Relaxed structures: V2Se2Te

In V2Se2Te, every V atom was replaced by Cr or Ga. Each began in the structure of V2Se2Te, and the atoms and the lattice relaxed within its symmetry.

Cr2Se2Te (R3m), held on the lattice of V2Se2Te, spin-polarized, relaxed in rev-vdW-DF2 (VASP):
{"group": "R3m", "cell": {"a": 3.601, "c": 28.228}, "sites": [["Cr", "3a", 0, 0, 0.3948], ["Cr", "3a", 0, 0, 0.6125], ["Se", "3a", 0, 0, 0.0039], ["Se", "3a", 0, 0, 0.232], ["Te", "3a", 0, 0, 0.7858]]}
